Relaxed structures: SnGe6Si

In SnGe6Si, one Ge atom in 24 (site 2 of 3) was replaced by Al, As or Pb. All runs used one cell of 32 atoms, in which the atoms and the lattice relaxed.

SnGe6Si (I-4), relaxed in r2SCAN+rVV10:
{"group": "I-4", "cell": {"a": 5.742, "c": 11.422}, "sites": [["Ge", "2a", 0, 0, 0], ["Ge", "2c", 0, 0.5, 0.25], ["Ge", "8g", 0.2334, 0.2582, 0.3808], ["Si", "2b", 0, 0, 0.5], ["Sn", "2d", 0, 0.5, 0.75]]}

SnGe6Si (I-4), relaxed in PBEsol0+SOC:
{"group": "I-4", "cell": {"a": 5.704, "c": 11.392}, "sites": [["Ge", "2a", 0, 0, 0], ["Ge", "2c", 0, 0.5, 0.25], ["Ge", "8g", 0.2341, 0.2581, 0.3806], ["Si", "2b", 0, 0, 0.5], ["Sn", "2d", 0, 0.5, 0.75]]}

Al substituting for Ge (site 2 of 3) in SnGe6Si (I-4), 1 in 24, relaxed in r2SCAN:
32
Lattice="5.7594 -5.7591 0.0018 5.7356 5.7353 -0.0032 5.746 -0.0168 11.56" pbc="T T T"
Si 8.605 2.865 0.01
Ge 5.746 5.725 0.014
Ge 7.168 -4.222 1.369
Ge 10.094 -1.561 1.382
Ge 4.366 -1.517 1.366
Ge 7.125 1.506 1.379
Ge 5.738 -2.899 2.837
Sn 2.864 -0.013 2.9
Sn 8.639 0.002 2.886
Ge 5.742 2.863 2.897
Ge 7.082 -1.506 4.381
Ge 4.399 1.47 4.4
Al 10.176 1.482 4.443
Ge 7.08 4.241 4.427
Ge 8.62 -2.896 5.773
Si 5.741 -0.019 5.774
Si 11.511 -0.047 5.803
Ge 8.61 2.854 5.775
Ge 10.022 -1.385 7.165
Ge 7.214 1.339 7.154
Ge 12.992 1.293 7.166
Ge 9.975 4.393 7.154
Sn 11.491 2.855 8.636
Sn 11.483 -2.921 8.693
Ge 8.611 -0.026 8.651
Ge 14.386 -0.018 8.699
Ge 9.962 1.372 10.143
Ge 9.974 -4.383 10.232
Ge 7.276 -1.413 10.176
Ge 13.026 -1.422 10.181
Ge 11.483 -0.011 11.533
Si 8.629 2.844 11.533

Al substituting for Ge (site 2 of 3) in SnGe6Si (I-4), 1 in 24, relaxed in PBEsol:
32
Lattice="5.7561 -5.7557 0.002 5.7309 5.7305 -0.0036 5.7418 -0.0181 11.5362" pbc="T T T"
Si 8.597 2.863 0.012
Ge 5.743 5.718 0.016
Ge 7.167 -4.219 1.365
Ge 10.085 -1.56 1.381
Ge 4.362 -1.514 1.362
Ge 7.12 1.503 1.377
Ge 5.732 -2.899 2.83
Sn 2.862 -0.013 2.895
Sn 8.635 0.005 2.885
Ge 5.736 2.86 2.89
Ge 7.075 -1.506 4.368
Ge 4.397 1.468 4.394
Al 10.175 1.48 4.438
Ge 7.073 4.236 4.417
Ge 8.612 -2.895 5.759
Si 11.504 -0.051 5.792
Si 5.738 -0.022 5.761
Ge 8.603 2.85 5.76
Ge 10.015 -1.387 7.15
Ge 7.207 1.335 7.137
Ge 12.985 1.289 7.149
Ge 9.966 4.39 7.136
Ge 8.604 -0.028 8.632
Sn 11.483 2.852 8.613
Sn 11.474 -2.924 8.677
Ge 14.378 -0.019 8.684
Ge 9.955 1.371 10.12
Ge 9.967 -4.382 10.219
Ge 7.271 -1.414 10.155
Ge 13.017 -1.423 10.161
Ge 11.475 -0.011 11.507
Si 8.624 2.841 11.507

Al substituting for Ge (site 2 of 3) in SnGe6Si (I-4), 1 in 24, relaxed in r2SCAN+rVV10:
32
Lattice="5.7396 -5.7394 0.0017 5.7153 5.715 -0.0033 5.7259 -0.0171 11.5205" pbc="T T T"
Si 8.574 2.855 0.011
Ge 5.726 5.704 0.015
Ge 7.145 -4.208 1.363
Ge 10.06 -1.556 1.378
Ge 4.351 -1.51 1.36
Ge 7.098 1.5 1.374
Ge 5.718 -2.889 2.825
Sn 2.855 -0.013 2.891
Sn 8.609 0.002 2.877
Ge 5.721 2.852 2.886
Ge 7.057 -1.503 4.365
Ge 4.384 1.466 4.386
Al 10.142 1.478 4.429
Ge 7.055 4.224 4.411
Ge 8.59 -2.887 5.753
Si 5.721 -0.019 5.754
Si 11.472 -0.049 5.784
Ge 8.579 2.844 5.756
Ge 9.985 -1.382 7.141
Ge 7.189 1.333 7.13
Ge 12.949 1.288 7.141
Ge 9.939 4.378 7.13
Ge 8.581 -0.027 8.622
Sn 11.451 2.845 8.604
Sn 11.443 -2.912 8.664
Ge 14.337 -0.018 8.672
Ge 7.25 -1.408 10.141
Ge 12.98 -1.417 10.146
Ge 9.927 1.366 10.107
Ge 9.94 -4.369 10.2
Ge 11.442 -0.011 11.492
Si 8.599 2.833 11.493

As substituting for Ge (site 2 of 3) in SnGe6Si (I-4), 1 in 24, relaxed in r2SCAN:
32
Lattice="5.7925 -5.7913 -0.0006 5.7912 5.79 -0.0019 5.7894 -0.0019 11.4615" pbc="T T T"
Si 8.684 -2.886 0.004
Ge 5.803 -0.006 0.011
Ge 7.202 -4.263 1.351
Ge 4.378 -1.548 1.362
Ge 10.2 -1.546 1.352
Ge 7.201 1.561 1.364
Ge 5.828 -2.873 2.84
Sn 8.664 -0.034 2.838
Sn 2.9 0.002 2.866
Ge 5.785 2.89 2.865
Ge 7.13 4.305 4.341
Ge 7.145 -1.498 4.401
Ge 4.438 1.492 4.366
As 10.242 1.483 4.366
Ge 8.694 -2.907 5.742
Si 5.781 0.003 5.74
Si 11.6 -0.028 5.738
Ge 8.644 2.922 5.749
Ge 10.081 -1.345 7.097
Ge 7.282 1.338 7.103
Ge 13.064 1.353 7.095
Ge 10.093 4.433 7.1
Sn 11.59 -2.885 8.588
Ge 8.691 0.005 8.608
Ge 14.468 -0.009 8.587
Sn 11.575 2.888 8.605
Ge 10.036 -4.387 10.074
Ge 7.336 -1.406 10.091
Ge 13.129 -1.404 10.096
Ge 10.038 1.402 10.113
Si 8.691 -2.9 11.449
Ge 5.787 0.004 11.443

As substituting for Ge (site 2 of 3) in SnGe6Si (I-4), 1 in 24, relaxed in PBEsol:
32
Lattice="5.79 -5.789 -0.0004 5.7905 5.7895 -0.0006 5.7893 0.0001 11.4332" pbc="T T T"
Si 8.679 -2.883 0.009
Ge 5.803 -0.007 0.014
Ge 7.197 -4.262 1.348
Ge 10.198 -1.543 1.348
Ge 4.376 -1.549 1.357
Ge 7.2 1.563 1.358
Ge 5.825 -2.87 2.835
Sn 8.659 -0.033 2.831
Sn 2.901 0.003 2.858
Ge 5.785 2.891 2.858
Ge 7.131 4.306 4.331
Ge 7.143 -1.497 4.396
Ge 4.439 1.492 4.356
As 10.235 1.487 4.355
Ge 8.693 -2.905 5.73
Si 5.78 0.005 5.726
Si 11.594 -0.021 5.725
Ge 8.647 2.921 5.739
Ge 10.077 -1.339 7.078
Ge 7.283 1.336 7.085
Ge 13.059 1.357 7.078
Ge 10.096 4.433 7.083
Sn 11.591 -2.878 8.563
Ge 8.691 0.008 8.591
Ge 14.463 -0.009 8.563
Sn 11.573 2.889 8.59
Ge 10.034 -4.383 10.042
Ge 7.336 -1.403 10.069
Ge 13.127 -1.401 10.074
Ge 10.036 1.404 10.097
Si 8.692 -2.898 11.417
Ge 5.785 0.007 11.411

As substituting for Ge (site 2 of 3) in SnGe6Si (I-4), 1 in 24, relaxed in r2SCAN+rVV10:
32
Lattice="5.7765 -5.7751 -0.0013 5.7697 5.7684 -0.0018 5.77 -0.0038 11.403" pbc="T T T"
Si 8.656 -2.879 0.004
Ge 5.786 -0.01 0.011
Ge 7.179 -4.252 1.344
Ge 10.169 -1.545 1.345
Ge 4.366 -1.545 1.356
Ge 7.177 1.552 1.358
Ge 5.811 -2.867 2.826
Sn 8.636 -0.038 2.825
Ge 5.765 2.878 2.85
Sn 2.89 0.001 2.851
Ge 4.423 1.487 4.345
As 10.209 1.475 4.345
Ge 7.103 4.287 4.319
Ge 7.122 -1.497 4.38
Ge 8.666 -2.901 5.713
Si 5.761 0 5.71
Si 11.563 -0.033 5.706
Ge 8.614 2.909 5.714
Ge 10.047 -1.343 7.06
Ge 7.26 1.331 7.065
Ge 13.021 1.342 7.059
Ge 10.055 4.413 7.062
Sn 11.555 -2.881 8.541
Ge 14.421 -0.016 8.541
Ge 8.662 0.003 8.564
Sn 11.534 2.874 8.56
Ge 10.006 -4.378 10.021
Ge 7.312 -1.403 10.04
Ge 13.086 -1.404 10.045
Ge 10.004 1.393 10.066
Si 8.664 -2.894 11.389
Ge 5.767 0.002 11.384

As substituting for Ge (site 2 of 3) in SnGe6Si (I-4), 1 in 24, relaxed in HSE06:
32
Lattice="5.7998 -5.7986 -0.0037 5.7786 5.7775 -0.002 5.7836 -0.0089 11.4849" pbc="T T T"
Si 8.684 -2.9 -0.001
Ge 5.802 -0.018 0.01
Ge 7.207 -4.275 1.355
Ge 4.377 -1.553 1.37
Ge 10.195 -1.561 1.356
Ge 7.197 1.544 1.371
Ge 5.829 -2.884 2.847
Sn 8.663 -0.047 2.846
Sn 2.897 -0.003 2.87
Ge 5.776 2.878 2.869
Ge 7.118 4.295 4.348
Ge 7.144 -1.506 4.409
Ge 4.43 1.483 4.376
As 10.232 1.466 4.379
Si 5.777 -0.005 5.75
Si 11.596 -0.048 5.739
Ge 8.63 2.912 5.749
Ge 8.693 -2.917 5.75
Ge 10.08 -1.361 7.11
Ge 7.273 1.332 7.118
Ge 13.054 1.333 7.108
Ge 10.077 4.415 7.115
Sn 11.587 -2.903 8.6
Ge 8.685 -0.008 8.62
Ge 14.461 -0.03 8.601
Sn 11.562 2.868 8.615
Ge 10.038 -4.396 10.096
Ge 7.33 -1.418 10.109
Ge 13.119 -1.424 10.113
Ge 10.032 1.388 10.134
Si 8.688 -2.911 11.472
Ge 5.782 -0.005 11.465

Pb substituting for Ge (site 2 of 3) in SnGe6Si (I-4), 1 in 24, relaxed in r2SCAN:
32
Lattice="5.8042 -5.8043 0.0027 5.7974 5.7975 -0.0065 5.797 -0.0126 11.5371" pbc="T T T"
Si 8.69 2.91 0.011
Ge 5.811 5.79 0.013
Ge 7.256 -4.258 1.345
Ge 10.206 -1.589 1.347
Ge 4.395 -1.498 1.341
Ge 7.166 1.551 1.344
Ge 5.888 -2.811 2.766
Sn 8.622 -0.08 2.767
Sn 2.896 -0.004 2.898
Ge 5.79 2.888 2.89
Ge 7.16 -1.493 4.383
Ge 4.441 1.488 4.391
Pb 10.253 1.488 4.388
Ge 7.148 4.29 4.401
Ge 8.701 -2.92 5.76
Si 5.787 -0.005 5.76
Si 11.681 -0.113 5.879
Ge 8.604 2.965 5.868
Ge 10.102 -1.418 7.181
Ge 7.249 1.34 7.175
Ge 13.135 1.333 7.174
Ge 10.094 4.47 7.168
Ge 8.687 -0.024 8.632
Sn 11.605 2.895 8.621
Sn 11.577 -2.943 8.713
Ge 14.528 0.009 8.702
Ge 10.052 1.394 10.089
Ge 10.056 -4.412 10.235
Ge 7.342 -1.418 10.157
Ge 13.148 -1.417 10.161
Ge 11.575 0.016 11.482
Si 8.725 2.866 11.483

Pb substituting for Ge (site 2 of 3) in SnGe6Si (I-4), 1 in 24, relaxed in PBEsol:
32
Lattice="5.8072 -5.8069 0.0028 5.7937 5.7934 -0.0057 5.7975 -0.0152 11.5155" pbc="T T T"
Si 8.688 2.906 0.012
Ge 5.809 5.786 0.015
Ge 7.261 -4.261 1.342
Ge 10.208 -1.597 1.343
Ge 4.394 -1.498 1.338
Ge 7.164 1.549 1.341
Ge 5.893 -2.81 2.756
Sn 8.619 -0.087 2.757
Sn 2.896 -0.005 2.893
Ge 5.787 2.884 2.885
Ge 7.159 -1.497 4.383
Ge 4.44 1.485 4.386
Pb 10.254 1.483 4.383
Ge 7.144 4.284 4.393
Ge 8.703 -2.925 5.748
Si 5.786 -0.008 5.749
Si 11.681 -0.12 5.87
Ge 8.601 2.959 5.858
Ge 10.102 -1.425 7.168
Ge 7.246 1.334 7.162
Ge 13.135 1.325 7.161
Ge 10.092 4.464 7.154
Ge 8.686 -0.03 8.613
Sn 11.605 2.889 8.602
Sn 11.579 -2.949 8.698
Ge 14.529 0.002 8.686
Ge 7.343 -1.422 10.141
Ge 13.15 -1.423 10.146
Ge 10.05 1.389 10.07
Ge 10.057 -4.417 10.223
Ge 11.575 0.012 11.458
Si 8.726 2.862 11.459

Pb substituting for Ge (site 2 of 3) in SnGe6Si (I-4), 1 in 24, relaxed in r2SCAN+rVV10:
32
Lattice="5.7839 -5.784 0.0027 5.7771 5.7773 -0.0066 5.7766 -0.0126 11.4921" pbc="T T T"
Si 8.659 2.9 0.012
Ge 5.791 5.769 0.015
Ge 7.231 -4.243 1.34
Ge 10.172 -1.585 1.341
Ge 4.381 -1.492 1.336
Ge 7.139 1.547 1.338
Ge 5.869 -2.8 2.754
Sn 8.592 -0.079 2.756
Sn 2.886 -0.004 2.887
Ge 5.769 2.878 2.879
Ge 7.135 -1.488 4.367
Ge 4.425 1.484 4.374
Pb 10.218 1.485 4.371
Ge 7.122 4.273 4.383
Ge 8.67 -2.91 5.736
Si 5.766 -0.005 5.737
Ge 8.573 2.954 5.846
Si 11.64 -0.113 5.857
Ge 7.224 1.335 7.147
Ge 13.091 1.328 7.146
Ge 10.057 4.455 7.139
Ge 10.065 -1.414 7.152
Ge 8.656 -0.025 8.597
Sn 11.565 2.886 8.585
Sn 11.536 -2.933 8.68
Ge 14.478 0.01 8.669
Ge 10.017 1.388 10.047
Ge 7.316 -1.412 10.118
Ge 13.102 -1.41 10.121
Ge 10.02 -4.398 10.199
Ge 11.534 0.017 11.436
Si 8.695 2.856 11.437

Pb substituting for Ge (site 2 of 3) in SnGe6Si (I-4), 1 in 24, relaxed in PBEsol0+SOC:
32
Lattice="5.7422 -5.7423 0.0023 5.7369 5.737 -0.0068 5.7352 -0.0116 11.4553" pbc="T T T"
Si 8.599 2.88 0.011
Ge 5.751 5.729 0.013
Ge 7.177 -4.216 1.339
Ge 10.1 -1.567 1.34
Ge 4.35 -1.48 1.336
Ge 7.091 1.533 1.338
Ge 5.821 -2.786 2.755
Sn 8.532 -0.076 2.754
Sn 2.866 -0.003 2.877
Ge 5.729 2.859 2.869
Ge 7.087 -1.479 4.353
Ge 4.391 1.474 4.357
Pb 10.14 1.472 4.354
Ge 7.076 4.245 4.364
Ge 8.61 -2.887 5.719
Si 5.726 -0.004 5.72
Si 11.552 -0.103 5.829
Ge 8.518 2.93 5.82
Ge 9.995 -1.403 7.129
Ge 7.174 1.332 7.124
Ge 12.996 1.325 7.121
Ge 9.987 4.42 7.115
Sn 11.454 -2.909 8.649
Ge 8.595 -0.022 8.57
Ge 14.372 0.01 8.636
Sn 11.483 2.866 8.559
Ge 9.95 1.38 10.017
Ge 7.26 -1.401 10.083
Ge 13.005 -1.399 10.086
Ge 9.951 -4.366 10.159
Ge 11.454 0.017 11.403
Si 8.632 2.838 11.404

Pb substituting for Ge (site 2 of 3) in SnGe6Si (I-4), 1 in 24, relaxed in HSE06:
32
Lattice="5.8017 -5.8019 0.0027 5.7961 5.7962 -0.0063 5.7953 -0.0118 11.5792" pbc="T T T"
Si 8.688 2.91 0.011
Ge 5.81 5.788 0.013
Ge 4.392 -1.497 1.349
Ge 7.254 -4.258 1.353
Ge 10.201 -1.585 1.354
Ge 7.167 1.55 1.35
Ge 5.882 -2.814 2.783
Sn 8.619 -0.079 2.781
Sn 2.896 -0.003 2.908
Ge 5.788 2.888 2.901
Ge 7.158 -1.492 4.399
Ge 4.438 1.486 4.406
Pb 10.245 1.485 4.403
Ge 7.148 4.292 4.414
Ge 8.699 -2.917 5.781
Si 5.786 -0.004 5.782
Si 11.675 -0.107 5.896
Ge 8.605 2.963 5.886
Ge 10.102 -1.416 7.206
Ge 7.246 1.344 7.201
Ge 13.129 1.337 7.2
Ge 10.094 4.468 7.194
Sn 11.574 -2.939 8.743
Ge 8.685 -0.023 8.664
Ge 14.522 0.01 8.732
Sn 11.602 2.895 8.653
Ge 10.051 1.396 10.127
Ge 7.338 -1.419 10.192
Ge 13.142 -1.417 10.197
Ge 10.054 -4.408 10.269
Ge 11.573 0.016 11.526
Si 8.722 2.867 11.527
